CrFe2Cu (I4/mmm)

CrFe2Cu was built from CrFe2Rh (I4/mmm) by replacing Rh by Cu.

How was it computed?
Structure relaxed by PBEsol in a DFT program. Relaxed separately: the machine-learned potential MACE-MPA-0.

Computing times, on virtual CPUs of a shared Intel Xeon server
Method | k-points | One run
PBEsol | 13×13×13 | 82 s on 1 CPU
r2SCAN | 13×13×13 | 87 s on 1 CPU
MACE-MPA-0 | n/a | under 1 s on 1 CPU
PBEsol+DMFT (w2dynamics) | 20×20×20 | not given
One run is the wall time to compute the 4-atom cell from scratch, at fixed geometry with those k-points, plus any analysis of its bands, orbitals and charges, which differs between methods. DMFT's k-points and times are for primitive cells, which can have fewer atoms, and one run covers its bands and all the iterations of its loop.

Bulk CrFe2Cu was computed with parallel spins. At its relaxed geometry under PBEsol, the lower of two antiparallel starts ends about 85 meV per magnetic atom higher, and no other order was tried.

Where are the atoms?
data_CrFe2Cu
_symmetry_space_group_name_H-M 'I4/mmm'
_symmetry_Int_Tables_number 139
_cell_length_a 3.539
_cell_length_b 3.539
_cell_length_c 7.011
_cell_angle_alpha 90
_cell_angle_beta 90
_cell_angle_gamma 90
loop_
_atom_site_label
_atom_site_fract_x
_atom_site_fract_y
_atom_site_fract_z
Cr1 0 0 0
Fe1 0 0.5 0.25
Cu1 0 0 0.5

What is known of its stability?
At 0 K, PBEsol finds no imaginary vibration at the zone centre. In PBEsol it is unstable against its elements.

What does the calculation predict?
Property | Method and value
Formation energy (eV/atom) | MACE-MPA-0 gives 0.173
Volume per atom (Å³) | MACE-MPA-0 gives 11.86
Bulk modulus (GPa) | MACE-MPA-0 gives 125

Dynamical mean-field theory (PBEsol+DMFT in w2dynamics; U = 4.5 eV and J = 0.7 eV on Cr d; U = 9.4 eV and J = 0.98 eV on Cu d; U = 6.6 eV and J = 0.82 eV on Fe d) describes the paramagnet at 600 K. Such results depend on U and J. The paramagnet is a metal whose quasiparticles are damped, so its mass enhancement is rough. It has a mass enhancement of 2.5 and unscreened d moments of up to 1.1 μB.